Relaxed structures: Sb2Se3

The amount of I in a sheet of Sb2Se3 was varied, by putting it in place of one Se atom (site 1 of 3) in cells of 30, 20 and 10 atoms. In each cell the atoms and the in-plane lattice relaxed.

A sheet of Sb2Se3, relaxed in LDA (VASP):
10
Lattice="9.5619 0 0 0 3.9478 0 0 0 18.0508" pbc="T T F"
Se 7.974 2.961 5.928
Sb 9.395 0.987 7.112
Se 4.456 0.987 7.299
Sb 6.161 2.961 8.193
Se 1.565 2.961 8.713
Se 7.997 0.987 9.338
Sb 3.401 0.987 9.858
Se 5.106 2.961 10.752
Sb 0.167 2.961 10.938
Se 1.588 0.987 12.122

A sheet of Sb2Se3, relaxed in r2SCAN (VASP):
10
Lattice="9.7636 0 0 0 3.9698 0 0 0 18.0508" pbc="T T F"
Se 8.596 2.977 5.541
Sb 9.76 0.992 6.869
Se 4.259 0.992 7.515
Sb 6.253 2.977 8.04
Se 8.148 0.992 8.956
Se 1.616 2.977 9.095
Sb 3.51 0.992 10.011
Se 5.505 2.977 10.536
Sb 0.004 2.977 11.182
Se 1.168 0.992 12.51

I substituting for Se (site 1 of 3) in a sheet of Sb2Se3, 5.56% I, spin-polarized, relaxed in LDA (VASP):
30
Lattice="10.2114 0 0 0 11.8084 0 0 0 18.0508" pbc="T T F"
Se 8.359 2.905 6.124
Se 8.344 6.888 6.116
Se 8.359 10.871 6.124
Sb 10.013 0.984 7.036
Se 5.094 0.984 7.234
Se 5.155 4.937 7.204
Sb 9.864 4.897 7.207
Se 5.155 8.839 7.204
Sb 9.864 8.879 7.207
Sb 6.601 2.977 8.317
Sb 6.601 10.8 8.317
Sb 6.686 6.888 8.365
Se 1.548 6.888 8.514
Se 1.54 2.913 8.569
Se 1.54 10.863 8.569
Se 8.615 4.893 9.492
Se 8.615 8.884 9.492
Sb 3.556 0.984 9.64
Sb 3.567 4.926 9.594
Sb 3.567 8.851 9.594
I 8.251 0.984 10.161
Se 5.042 2.992 10.739
Se 5.056 6.888 10.736
Se 5.042 10.785 10.739
Sb 0.365 6.888 10.811
Sb 0.438 3.001 10.935
Sb 0.438 10.776 10.935
Se 1.979 4.98 11.912
Se 1.979 8.796 11.912
Se 1.938 0.984 11.963

I substituting for Se (site 1 of 3) in a sheet of Sb2Se3, 8.33% I, spin-polarized, relaxed in LDA (VASP):
20
Lattice="10.3608 0 0 0 7.8538 0 0 0 18.0508" pbc="T T F"
Se 8.486 2.901 6.165
Se 8.486 6.917 6.165
Sb 10.142 0.982 7.037
Se 5.286 4.909 7.148
Se 5.257 0.982 7.23
Sb 10.027 4.909 7.246
Sb 6.729 2.982 8.335
Sb 6.729 6.835 8.335
Se 1.509 2.898 8.552
Se 1.509 6.919 8.552
Sb 3.577 4.909 9.501
Se 8.762 4.909 9.509
Sb 3.607 0.982 9.579
I 8.422 0.982 10.109
Se 5.039 2.989 10.7
Se 5.039 6.828 10.7
Sb 0.453 2.987 10.932
Sb 0.453 6.831 10.932
Se 1.983 0.982 11.913
Se 2.112 4.909 11.87

I substituting for Se (site 1 of 3) in a sheet of Sb2Se3, 16.7% I, spin-polarized, relaxed in LDA (VASP):
10
Lattice="10.5091 0 0 0 3.9342 0 0 0 18.0508" pbc="T T F"
Se 8.671 2.951 6.184
Se 5.421 0.984 7.115
Sb 10.292 0.984 7.062
Sb 6.807 2.951 8.295
Se 1.426 2.951 8.587
Sb 3.593 0.984 9.416
I 8.573 0.984 10.132
Se 5.028 2.951 10.584
Sb 0.532 2.951 11.036
Se 2.201 0.984 11.842

I substituting for Se (site 1 of 3) in a sheet of Sb2Se3, 16.7% I, spin-polarized, relaxed in r2SCAN (VASP):
10
Lattice="10.9732 0 0 0 3.9945 0 0 0 18.0508" pbc="T T F"
Se 9.009 2.996 6.168
Sb 10.67 0.999 6.963
Se 5.793 0.999 7.132
Sb 7.147 2.996 8.317
Se 1.449 2.996 8.572
Sb 3.763 0.999 9.446
I 8.973 0.999 10.297
Se 5.185 2.996 10.58
Sb 0.589 2.996 10.985
Se 2.288 0.999 11.794
